Relaxed structures: HfZr2TiO8

One point defect at a time was put into HfZr2TiO8: Zr vacancy (site 2 of 2); H interstitial. The perfect cell has 24 atoms. Its lattice was held, and the atoms relaxed.

HfZr2TiO8 (Pm), relaxed in PBEsol (VASP):
{"group": "Pm", "cell": {"a": 5.335, "b": 3.408, "c": 7.579, "beta": 104.4}, "sites": [["Hf", "1a", 0.9864, 0, 0.5453], ["O", "1a", 0.3174, 0, 0.2487], ["O", "1a", 0.3571, 0, 0.7349], ["O", "1a", 0.807, 0, 0.2617], ["O", "1a", 0.8214, 0, 0.7565], ["O", "1b", 0.1687, 0.5, 0.0018], ["O", "1b", 0.1807, 0.5, 0.516], ["O", "1b", 0.6742, 0.5, 0.9831], ["O", "1b", 0.6842, 0.5, 0.502], ["Ti", "1b", 0.5217, 0.5, 0.7037], ["Zr", "1a", 0.9693, 0, 0.0373], ["Zr", "1b", 0.5118, 0.5, 0.209]]}

A neutral Zr vacancy (site 2 of 2) in HfZr2TiO8 (Pm), 24-atom cell, spin-polarized, relaxed in PBEsol (VASP):
23
Lattice="-5.2903 -3.4079 -0.6862 5.2903 -3.4079 0.6862 -4.3659 0 6.8367" pbc="T T T"
Zr -5.055 -3.437 -0.331
O -0.908 -5.112 -0.068
O -0.895 -1.704 0.137
Zr 0.236 -3.379 0.355
Zr -2.543 -5.112 1.229
O -3.941 -3.547 1.392
O -1.231 -6.668 1.895
O -1.231 -3.556 1.895
O 1.35 -3.268 2.078
O -3.217 -5.112 3.335
Hf -4.72 -3.404 3.293
O -3.251 -1.704 3.423
O -0.5 -5.112 3.556
O -0.5 -1.704 3.799
Hf 0.57 -3.411 3.979
O -6.534 -3.349 4.514
Ti -2.148 -5.112 4.918
Ti -2.105 -1.704 4.926
O -3.761 -3.332 5.106
O -1.243 -3.467 5.2
O 1.529 -3.484 5.792
O -2.792 -5.112 6.702
O -2.621 -1.704 6.859

A neutral H interstitial in HfZr2TiO8 (Pm), 24-atom cell, spin-polarized, relaxed in PBEsol (VASP):
25
Lattice="-5.2903 -3.4079 -0.6862 5.2903 -3.4079 0.6862 -4.3659 0 6.8367" pbc="T T T"
Zr -5.058 -3.337 -0.426
O -0.872 -1.617 -0.071
Zr 0.207 -3.346 0.274
Zr -2.558 -5.018 1.142
Zr -2.498 -1.633 1.237
O -4.013 -3.36 1.393
O -1.447 -3.357 1.62
O 1.287 -3.348 2.058
O 3.874 -3.28 2.369
H -0.805 -5.666 2.7
O -3.158 -5.08 3.268
O -3.173 -1.668 3.279
O -0.448 -5.153 3.508
Hf -4.584 -3.433 3.476
O -0.426 -1.665 3.717
Hf 0.657 -3.363 4.082
O -6.325 -3.338 4.651
Ti -2.019 -1.677 4.907
Ti -2.071 -5.12 4.997
O -3.512 -3.344 5.146
O -1.057 -3.463 5.232
O 1.748 -3.366 5.789
O -5.241 -5.056 6.693
O -2.652 -1.644 6.905
O -2.647 -5.068 6.967
